Cd2Zn2STe3 (P3m1)

Cd2Zn2STe3 was modelled from Cd2Hg2STe3 (P3m1; itself made from CdTe by substitution) by replacing Hg by Mg, then replacing Mg by Zn.

How was it computed?
HSE06: hybrid DFT (our DFT code), gave the structure
r2SCAN: meta-GGA DFT (our DFT code), relaxed for itself
LDA+U: plane-wave DFT (Quantum ESPRESSO; U = 6 eV on Zn 3d with ortho-atomic projectors), relaxed for itself

Computing times, on virtual CPUs of a shared AMD EPYC server
Method | k-points | One run
HSE06 (our DFT code) | 7×7×2 | 52 s on 4 CPUs
HSE06 (VASP) | 7×7×2 | not given
r2SCAN (our DFT code) | 7×7×2 | 54 s on 1 CPU
LDA+U (Quantum ESPRESSO) | 7×7×2 | not given
SCAN (VASP) | 7×7×2 | not given
HISS (our DFT code) | 4×4×1 | 60 s on 1 CPU
One run is the wall time to compute the 8-atom cell from scratch, at fixed geometry with those k-points, plus any analysis of its bands, orbitals and charges, which differs between methods.

A machine-learned potential finds that this structure, once disturbed, distorts and gains at least 15 meV per atom. Spin-orbit coupling is left out of the properties listed below, though the crystal holds Te. The formation energy's elemental references include the S8 molecule.

Where are the atoms?
The crystal is trigonal (P3m1). Its primitive cell in fractional coordinates:
a, b, c = 4.36, 4.36, 14.451 Å; α, β, γ = 90°, 90°, 120°
S 0 0 0.9519
Cd 0.6667 0.3333 0.5011
Cd 0 0 0.7765
Te 0.6667 0.3333 0.176
Te 0 0 0.4203
Te 0.6667 0.3333 0.6952
Zn 0.6667 0.3333 0.9923
Zn 0 0 0.2367

What does the calculation predict?
Property | Method and value
Band gap (eV) | HSE06 gives 0.91, r2SCAN gives 0.48, LDA+U gives 0.00
Formation energy (eV/atom) | HSE06 gives −0.581, r2SCAN gives −0.550
Volume per atom (Å³) | HSE06 gives 29.73, r2SCAN gives 29.46, LDA+U gives 27.88
Harmonic-mean electron mass (m_e) | r2SCAN gives 0.131

In HSE06 the gap is direct; the valence edge is mainly Te p. Local-orbital AM05 in the program SIESTA disagrees on the formation energy, giving −0.303 eV/atom. The hybrid HISS in our DFT code disagrees on the band gap, giving 1.22 eV.

What is known of its stability?
At 0 K, PBEsol in our DFT code finds no imaginary vibration at the zone centre.